Relaxed structures from a DFT study of interstitial Li in Si3N4 (P31c)

They can include metastable forms and reference structures, such as a clean host or a free molecule. Learned potentials proposed many of the starting structures, and made any amorphous part.

A periodic cell (LiN48Si36, charge -1), relaxed in r2SCAN:
85
Lattice="3.8763 -6.7139 5.6197 -7.7525 0 5.6197 -3.8763 -6.7139 -5.6197" pbc="T T T"
N -3.872 -6.667 -3.94
N -2.658 -8.818 -2.566
N -6.315 -6.684 -2.574
N -2.586 -4.585 -2.561
N -5.034 -9.309 -1.271
N -8.744 -6.372 -1.252
N -5.594 -4.369 -1.282
N -1.663 -11.095 -1.247
N -3.87 -6.694 -1.15
N -1.027 -6.382 -1.233
Si -5.484 -6.12 -1.162
N -1.093 -2.658 -1.248
Si -3.557 -8.394 -1.146
Si -2.554 -5.548 -1.078
Si -5.122 -3.148 -0.112
Si -1.324 -9.957 0.016
Si -6.173 -9.622 0.002
Si -7.989 -7.285 0.023
Si -0.136 -7.222 0.002
Si -2.277 -2.931 0.02
N -2.616 -8.821 0.225
N -6.36 -6.662 0.248
N -2.737 -4.564 0.293
Li -7.17 -4.558 0.491
N -5.075 -3.907 1.396
N -1.125 -10.774 1.55
N -5.559 -9.05 1.521
N -8.791 -6.988 1.546
N -0.989 -7.004 1.536
N -1.677 -2.284 1.538
Si -2.544 -7.794 1.626
N -3.909 -6.754 1.628
Si -1.611 -0.554 1.648
Si 0.349 -11.689 1.678
Si -10.317 -7.784 1.683
Si -5.532 -7.324 1.675
Si -3.875 -5.019 1.952
N -3.862 -11.187 2.478
N -7.679 -4.524 2.458
N 0.028 -4.442 2.511
Si -4.078 -12.874 2.813
Si -2.303 -10.509 2.785
Si -5.214 -10.153 2.81
Si -0.182 -6.138 2.8
Si -9.024 -3.453 2.83
Si -1.349 -3.427 2.805
Si -7.971 -6.207 2.86
Si -6.014 -3.928 2.881
Si 1.594 -3.794 2.853
N -6.478 -11.317 3.049
N -2.649 -8.826 3.012
N 1.468 -6.665 3.01
N -6.497 -2.166 3.036
N -6.424 -6.902 3.081
N -2.611 -4.56 3.077
Si -5.415 -5.979 4.232
N -0.973 -6.36 4.348
N -4.984 -9.359 4.354
Si -3.549 -8.364 4.428
Si 2.284 -6.119 4.446
Si -6.421 -12.294 4.474
N -3.821 -6.683 4.46
Si -2.513 -5.572 4.472
Si -7.39 -1.715 4.454
N -5.832 -4.316 4.599
N 0.096 -8.866 5.197
N -7.727 -8.932 5.326
N -3.874 -2.246 5.336
Si -6.155 -9.564 5.631
Si -0.164 -7.213 5.611
Si -5.264 -3.236 5.731
N -2.597 -8.792 5.787
N -6.236 -6.743 5.775
N -6.503 -11.271 5.86
N 1.462 -6.675 5.853
N -2.633 -4.584 5.872
N -6.483 -2.021 5.884
N -5.498 -9.028 7.163
Si -5.462 -7.268 7.217
N -0.981 -7.038 7.155
N -4.981 -4.045 7.242
Si -2.521 -7.868 7.271
N -3.823 -6.716 7.282
Si -3.539 -5.014 7.285
N -3.846 -6.712 10.086

A periodic cell (LiN48Si36, charge +1), relaxed in HSE06:
85
Lattice="3.8763 -6.7139 5.6197 -7.7525 0 5.6197 -3.8763 -6.7139 -5.6197" pbc="T T T"
N -3.874 -6.716 -3.978
N -2.634 -8.864 -2.586
N -6.328 -6.696 -2.597
N -2.616 -4.612 -2.601
N -1.692 -11.119 -1.284
N -5.029 -9.342 -1.28
N -8.782 -6.399 -1.28
N -1.032 -6.406 -1.283
N -5.558 -4.404 -1.283
N -1.166 -2.613 -1.283
Si -3.56 -8.419 -1.171
N -3.876 -6.72 -1.169
Si -5.505 -6.137 -1.174
Si -2.567 -5.591 -1.167
Si -1.359 -9.996 -0.004
Si -6.188 -9.607 -0.015
Si -7.973 -7.271 -0.015
Si -0.226 -7.259 -0.005
Si -5.225 -3.278 -0.002
Si -2.307 -2.887 -0.002
N -2.629 -8.833 0.214
N -6.333 -6.741 0.211
N -2.672 -4.576 0.215
N -1.143 -10.79 1.529
N -1.021 -7.05 1.529
N -5.043 -4.105 1.53
N -1.682 -2.316 1.528
Si 0.316 -11.727 1.64
N -5.635 -9.029 1.559
Si -10.326 -7.848 1.634
Si -2.563 -7.844 1.641
Si -5.51 -7.282 1.634
N -8.749 -7.084 1.559
N -3.879 -6.721 1.642
Si -3.567 -5.015 1.637
Si -1.632 -0.584 1.636
N -3.86 -11.204 2.479
N -7.755 -4.457 2.481
N -0.022 -4.488 2.481
Si -4.092 -12.889 2.804
Si -2.294 -10.543 2.809
Si -5.184 -10.168 2.805
Si -0.232 -6.175 2.808
Si -7.989 -6.122 2.806
Si 1.538 -3.86 2.806
Si -6.179 -3.814 2.805
Si -9.111 -3.43 2.809
Si -1.365 -3.445 2.804
N -6.516 -11.277 3.033
Li -7.754 -8.962 3.005
N -2.686 -8.862 3.019
N -6.363 -6.719 3.033
N 1.421 -6.674 3.018
N -2.636 -4.606 3.024
N -6.547 -2.132 3.025
N -5.035 -9.337 4.336
N -1.035 -6.417 4.337
N -5.576 -4.408 4.34
Si -6.439 -12.303 4.449
Si -5.513 -6.141 4.449
Si -2.564 -5.598 4.445
Si -7.444 -1.699 4.446
Si -3.56 -8.415 4.451
N -3.884 -6.717 4.451
Si 2.243 -6.142 4.451
N -7.755 -8.955 5.203
N -0.003 -8.954 5.312
N -3.877 -2.24 5.282
Si -6.175 -9.609 5.615
Si -0.228 -7.269 5.618
Si -5.226 -3.271 5.604
N -6.547 -11.289 5.833
N -2.629 -8.83 5.834
N -6.337 -6.741 5.833
N 1.418 -6.742 5.833
N -2.672 -4.579 5.83
N -6.508 -2.118 5.83
N -5.596 -9.024 7.148
N -1.035 -7.015 7.149
N -5.003 -4.037 7.179
Si -2.562 -7.837 7.257
Si -5.513 -7.292 7.259
N -3.882 -6.712 7.262
Si -3.553 -5.02 7.254
N -3.877 -6.71 10.07

A periodic cell (LiN48Si36, charge -1), relaxed in HSE06:
85
Lattice="3.8763 -6.7139 5.6197 -7.7525 0 5.6197 -3.8763 -6.7139 -5.6197" pbc="T T T"
N -3.9 -6.704 -3.982
N -2.7 -8.814 -2.587
N -6.342 -6.705 -2.61
N -2.641 -4.627 -2.61
N -1.729 -11.118 -1.273
N -5.036 -9.327 -1.311
N -8.8 -6.413 -1.305
N -1.035 -6.416 -1.293
N -5.566 -4.416 -1.297
N -1.166 -2.637 -1.303
Si -3.585 -8.4 -1.167
N -3.889 -6.71 -1.169
Si -5.521 -6.149 -1.181
Si -2.562 -5.607 -1.182
Si -1.364 -9.993 -0.012
Si -6.163 -9.617 -0.02
Si -7.975 -7.253 -0.017
Si -0.183 -7.268 -0.05
Si -5.231 -3.304 -0.002
Si -2.305 -2.91 -0.02
N -2.634 -8.832 0.202
N -6.329 -6.745 0.197
N -2.676 -4.593 0.203
N -1.149 -10.793 1.516
N -5.588 -9.039 1.525
N -1.005 -7.055 1.495
N -8.793 -7.04 1.527
N -5.036 -4.125 1.535
N -1.68 -2.326 1.506
Si 0.314 -11.729 1.61
Si -10.335 -7.813 1.624
Si -2.558 -7.842 1.629
N -3.879 -6.737 1.627
Si -3.565 -5.044 1.635
Si -1.64 -0.591 1.631
Si -5.543 -7.28 1.685
N -3.861 -11.222 2.458
N -7.768 -4.5 2.471
N 0.024 -4.483 2.463
Si -4.114 -12.901 2.784
Si -2.305 -10.553 2.795
Si -5.242 -10.233 2.751
Si -7.916 -6.189 2.808
Si -0.192 -6.183 2.763
Si -6.197 -3.882 2.818
Si 1.555 -3.78 2.825
Si -9.109 -3.487 2.797
Si -1.334 -3.448 2.782
N -6.57 -11.329 2.922
Li -7.65 -9.063 2.938
N -2.665 -8.873 3.002
N -6.385 -6.798 3.029
N 1.433 -6.712 3.03
N -2.589 -4.625 2.988
N -6.541 -2.184 3.014
N -5.028 -9.387 4.301
N -0.968 -6.437 4.295
Si -6.469 -12.294 4.351
Si -3.57 -8.425 4.421
N -3.782 -6.729 4.427
Si 2.239 -6.142 4.447
Si -2.475 -5.611 4.419
N -5.628 -4.329 4.378
Si -7.447 -1.705 4.412
Si -5.132 -5.821 5.105
N -7.758 -8.975 5.183
N -0.001 -8.983 5.298
N -3.855 -2.224 5.276
Si -6.174 -9.636 5.574
Si -0.218 -7.296 5.596
Si -5.235 -3.196 5.632
N -6.574 -11.313 5.783
N -2.634 -8.869 5.814
N 1.418 -6.76 5.826
N -2.515 -4.588 5.798
N -6.529 -2.062 5.816
N -6.317 -6.813 5.891
Si -3.792 -5.102 6.929
N -5.618 -9.102 7.139
N -1.023 -7.059 7.125
Si -2.551 -7.888 7.252
Si -5.505 -7.389 7.304
N -3.876 -6.831 7.342
N -4.942 -3.76 7.291
N -3.894 -6.72 10.066

A periodic cell (LiN48Si36, net moment 1 μB), relaxed in HSE06:
85
Lattice="3.8763 -6.7139 5.6197 -7.7525 0 5.6197 -3.8763 -6.7139 -5.6197" pbc="T T T"
N -3.868 -6.721 -3.982
N -2.665 -8.848 -2.585
N -6.326 -6.707 -2.597
N -2.63 -4.616 -2.609
N -1.714 -11.131 -1.276
N -5.029 -9.325 -1.292
N -8.787 -6.418 -1.288
N -1.027 -6.411 -1.288
N -5.559 -4.415 -1.293
N -1.154 -2.635 -1.294
Si -3.567 -8.408 -1.17
N -3.877 -6.715 -1.166
Si -5.508 -6.146 -1.167
Si -2.561 -5.596 -1.18
Si -1.366 -10.005 -0.011
Si -6.159 -9.608 -0.007
Si -7.966 -7.284 -0.012
Si -0.221 -7.278 -0.021
Si -5.218 -3.289 -0.016
Si -2.296 -2.9 -0.013
N -2.63 -8.836 0.208
N -6.327 -6.745 0.225
N -2.666 -4.585 0.207
N -1.146 -10.81 1.513
N -1.018 -7.056 1.516
N -5.036 -4.111 1.515
N -1.677 -2.324 1.519
Si 0.321 -11.738 1.62
N -5.623 -9.019 1.567
Si -2.558 -7.852 1.638
Si -10.309 -7.844 1.631
N -8.728 -7.092 1.569
N -3.868 -6.726 1.63
Si -3.56 -5.023 1.633
Si -1.623 -0.592 1.636
Si -5.508 -7.267 1.681
N -7.769 -4.477 2.445
N -3.862 -11.224 2.471
N -0.008 -4.49 2.48
Si -4.098 -12.907 2.797
Si -2.296 -10.566 2.794
Si -5.212 -10.21 2.779
Si -0.214 -6.185 2.79
Si -7.934 -6.144 2.823
Si -6.203 -3.821 2.77
Si 1.537 -3.83 2.824
Si -9.112 -3.453 2.794
Si -1.353 -3.446 2.801
N -6.548 -11.316 2.964
Li -7.73 -9.082 2.962
N -2.67 -8.889 3.002
N 1.428 -6.697 3.017
N -2.622 -4.61 3.015
N -6.559 -2.142 2.994
N -6.302 -6.675 3.09
N -5.031 -9.37 4.315
N -1.002 -6.431 4.318
N -5.635 -4.343 4.31
Si -6.453 -12.309 4.396
Si -3.556 -8.434 4.424
N -3.821 -6.743 4.41
Si 2.245 -6.153 4.444
Si -2.526 -5.607 4.439
Si -7.432 -1.71 4.427
Si -5.403 -6.033 4.608
N -7.762 -8.976 5.186
N 0.009 -8.968 5.297
N -3.857 -2.254 5.289
Si -6.175 -9.625 5.592
Si -0.216 -7.283 5.606
Si -5.221 -3.28 5.604
N -6.556 -11.306 5.803
N -2.623 -8.849 5.813
N 1.428 -6.759 5.831
N -2.548 -4.582 5.825
N -6.491 -2.092 5.817
N -6.35 -6.778 5.851
N -5.606 -9.056 7.134
N -1.024 -7.042 7.136
Si -3.644 -5.054 7.101
Si -2.562 -7.849 7.236
N -4.989 -3.921 7.237
Si -5.515 -7.326 7.257
N -3.887 -6.761 7.27
N -3.882 -6.724 10.062

A periodic cell (LiN48Si36, charge +1), relaxed in DD-RSH-CAM:
85
Lattice="3.8763 -6.7139 5.6197 -7.7525 0 5.6197 -3.8763 -6.7139 -5.6197" pbc="T T T"
N -3.875 -6.716 -3.983
N -2.644 -8.863 -2.595
N -6.324 -6.686 -2.604
N -2.612 -4.619 -2.609
N -1.691 -11.116 -1.281
N -5.034 -9.339 -1.276
N -8.782 -6.404 -1.277
N -1.029 -6.412 -1.281
N -5.557 -4.401 -1.28
N -1.168 -2.614 -1.279
Si -3.562 -8.419 -1.174
N -3.873 -6.72 -1.175
Si -5.501 -6.136 -1.18
Si -2.564 -5.593 -1.174
Si -1.359 -9.994 0
Si -6.189 -9.608 -0.01
Si -7.971 -7.271 -0.01
Si -0.224 -7.259 0.001
Si -5.225 -3.276 0.002
Si -2.309 -2.888 0.003
N -2.622 -8.824 0.206
N -6.328 -6.75 0.201
N -2.684 -4.577 0.205
N -1.148 -10.793 1.531
N -1.022 -7.043 1.531
N -5.045 -4.103 1.533
N -1.682 -2.32 1.534
Si 0.315 -11.727 1.636
N -5.63 -9.031 1.562
Si -10.325 -7.843 1.629
Si -2.563 -7.842 1.636
Si -5.509 -7.284 1.628
N -8.75 -7.075 1.562
N -3.881 -6.72 1.636
Si -3.569 -5.014 1.633
Si -1.631 -0.586 1.633
N -3.863 -11.202 2.499
N -7.754 -4.459 2.499
N -0.02 -4.488 2.498
Si -4.091 -12.886 2.81
Si -2.297 -10.542 2.813
Si -5.187 -10.171 2.811
Si -0.231 -6.173 2.813
Si -7.984 -6.122 2.812
Si 1.535 -3.856 2.811
Si -6.182 -3.817 2.81
Si -9.108 -3.434 2.814
Si -1.363 -3.447 2.811
N -6.514 -11.287 3.025
Li -7.754 -8.961 3.013
N -2.696 -8.862 3.011
N -6.354 -6.712 3.024
N 1.424 -6.667 3.011
N -2.631 -4.613 3.016
N -6.557 -2.136 3.015
N -5.039 -9.336 4.339
N -1.035 -6.42 4.34
N -5.573 -4.405 4.343
Si -6.439 -12.305 4.446
Si -3.563 -8.416 4.446
N -3.885 -6.718 4.445
Si -5.511 -6.139 4.445
Si 2.244 -6.14 4.446
Si -2.565 -5.6 4.441
Si -7.446 -1.699 4.44
N -7.754 -8.954 5.219
N -0.002 -8.955 5.328
N -3.88 -2.24 5.307
Si -6.175 -9.609 5.621
Si -0.226 -7.271 5.622
Si -5.229 -3.269 5.61
N -6.557 -11.288 5.827
N -2.623 -8.821 5.825
N -6.332 -6.75 5.826
N 1.423 -6.752 5.825
N -2.684 -4.577 5.821
N -6.501 -2.106 5.822
N -5.589 -9.027 7.151
N -1.032 -7.012 7.153
Si -3.555 -5.022 7.248
N -5.008 -4.041 7.182
Si -2.558 -7.835 7.252
Si -5.512 -7.293 7.256
N -3.881 -6.714 7.257
N -3.877 -6.711 10.064

A periodic cell (LiN48Si36, charge -1), relaxed in DD-RSH-CAM:
85
Lattice="3.8763 -6.7139 5.6197 -7.7525 0 5.6197 -3.8763 -6.7139 -5.6197" pbc="T T T"
N -3.902 -6.704 -3.987
N -2.708 -8.818 -2.598
N -6.335 -6.693 -2.621
N -2.633 -4.634 -2.617
N -1.722 -11.113 -1.271
N -5.036 -9.327 -1.308
N -8.8 -6.412 -1.311
N -1.035 -6.421 -1.29
N -5.564 -4.414 -1.296
N -1.169 -2.636 -1.299
Si -3.583 -8.401 -1.172
N -3.887 -6.712 -1.177
Si -5.517 -6.148 -1.188
Si -2.562 -5.61 -1.186
Si -1.36 -9.991 -0.008
Si -6.167 -9.617 -0.019
Si -7.976 -7.252 -0.022
Si -0.185 -7.269 -0.043
Si -5.229 -3.306 0.001
Si -2.307 -2.908 -0.014
N -2.625 -8.824 0.194
N -6.327 -6.756 0.18
N -2.686 -4.589 0.192
N -1.151 -10.792 1.519
N -5.589 -9.047 1.523
N -1.007 -7.051 1.501
N -8.798 -7.035 1.519
N -5.04 -4.127 1.538
N -1.679 -2.327 1.511
Si 0.312 -11.729 1.609
Si -10.338 -7.809 1.619
Si -2.561 -7.842 1.625
N -3.879 -6.734 1.622
Si -3.566 -5.043 1.629
Si -1.64 -0.591 1.624
Si -5.541 -7.287 1.665
N -3.864 -11.221 2.475
N -7.762 -4.503 2.496
N 0.022 -4.482 2.482
Si -4.11 -12.899 2.783
Si -2.308 -10.551 2.798
Si -5.237 -10.227 2.759
Si -7.928 -6.191 2.806
Si -0.193 -6.18 2.771
Si -6.194 -3.882 2.831
Si 1.554 -3.781 2.828
Si -9.104 -3.49 2.803
Si -1.335 -3.45 2.787
N -6.557 -11.329 2.929
Li -7.647 -9.064 2.927
N -2.675 -8.873 2.996
N -6.404 -6.806 2.988
N 1.435 -6.7 3.024
N -2.582 -4.636 2.979
N -6.551 -2.187 3.013
N -5.028 -9.382 4.309
N -0.968 -6.439 4.301
Si -6.47 -12.295 4.356
Si -3.567 -8.421 4.421
N -3.781 -6.726 4.433
Si 2.241 -6.139 4.442
Si -2.474 -5.612 4.416
N -5.613 -4.329 4.388
Si -7.449 -1.702 4.413
Si -5.128 -5.824 5.122
N -7.755 -8.972 5.197
N -0.002 -8.984 5.315
N -3.857 -2.22 5.292
Si -6.174 -9.633 5.581
Si -0.216 -7.298 5.601
Si -5.235 -3.187 5.635
N -6.582 -11.306 5.782
N -2.623 -8.862 5.809
N 1.423 -6.77 5.816
N -2.534 -4.584 5.787
N -6.523 -2.055 5.81
N -6.316 -6.821 5.891
Si -3.79 -5.108 6.934
N -5.613 -9.104 7.147
N -1.023 -7.059 7.128
Si -2.551 -7.891 7.254
Si -5.505 -7.389 7.305
N -3.875 -6.837 7.341
N -4.954 -3.773 7.285
N -3.895 -6.719 10.062

A periodic cell (LiN48Si36, net moment 1 μB), relaxed in DD-RSH-CAM:
85
Lattice="3.8763 -6.7139 5.6197 -7.7525 0 5.6197 -3.8763 -6.7139 -5.6197" pbc="T T T"
N -3.869 -6.721 -3.987
N -2.674 -8.85 -2.592
N -6.323 -6.698 -2.605
N -2.624 -4.623 -2.616
N -1.712 -11.128 -1.273
N -5.031 -9.326 -1.289
N -8.785 -6.421 -1.285
N -1.026 -6.415 -1.285
N -5.558 -4.412 -1.29
N -1.157 -2.635 -1.291
Si -3.568 -8.409 -1.174
N -3.876 -6.716 -1.172
Si -5.507 -6.144 -1.172
Si -2.561 -5.599 -1.184
Si -1.365 -10.004 -0.007
Si -6.162 -9.609 -0.004
Si -7.965 -7.286 -0.008
Si -0.22 -7.281 -0.016
Si -5.216 -3.287 -0.011
Si -2.299 -2.9 -0.009
N -2.624 -8.828 0.201
N -6.323 -6.753 0.216
N -2.675 -4.584 0.199
N -1.15 -10.81 1.516
N -1.016 -7.053 1.519
N -5.038 -4.111 1.518
N -1.677 -2.327 1.522
Si 0.318 -11.738 1.618
N -5.621 -9.022 1.569
Si -10.31 -7.842 1.628
Si -2.557 -7.85 1.634
N -8.728 -7.089 1.571
N -3.868 -6.725 1.625
Si -3.562 -5.023 1.629
Si -1.622 -0.593 1.632
Si -5.506 -7.269 1.675
N -3.862 -11.223 2.485
N -7.768 -4.477 2.46
N -0.007 -4.489 2.494
Si -4.097 -12.904 2.801
Si -2.298 -10.565 2.799
Si -5.21 -10.21 2.785
Si -0.212 -6.182 2.795
Si -7.935 -6.142 2.827
Si -6.203 -3.822 2.777
Si 1.537 -3.83 2.827
Si -9.11 -3.455 2.799
Si -1.351 -3.447 2.805
N -6.54 -11.322 2.963
Li -7.731 -9.085 2.959
N -2.679 -8.889 2.995
N 1.432 -6.688 3.01
N -2.615 -4.616 3.007
N -6.568 -2.145 2.988
N -6.302 -6.67 3.079
N -5.033 -9.368 4.32
N -1 -6.433 4.321
N -5.63 -4.341 4.314
Si -6.453 -12.312 4.396
Si -3.556 -8.432 4.422
N -3.821 -6.742 4.406
Si 2.246 -6.152 4.44
Si -2.525 -5.609 4.435
Si -7.434 -1.709 4.424
Si -5.405 -6.035 4.603
N -7.762 -8.977 5.196
N 0.008 -8.968 5.31
N -3.857 -2.254 5.303
Si -6.177 -9.624 5.596
Si -0.215 -7.285 5.61
Si -5.222 -3.276 5.608
N -6.565 -11.304 5.798
N -2.617 -8.842 5.807
N -6.347 -6.789 5.845
N 1.432 -6.768 5.823
N -2.563 -4.58 5.817
N -6.487 -2.085 5.811
N -5.603 -9.059 7.138
N -1.022 -7.04 7.139
Si -3.644 -5.055 7.103
Si -2.561 -7.848 7.234
N -4.992 -3.923 7.238
Si -5.513 -7.327 7.253
N -3.886 -6.763 7.265
N -3.882 -6.724 10.058
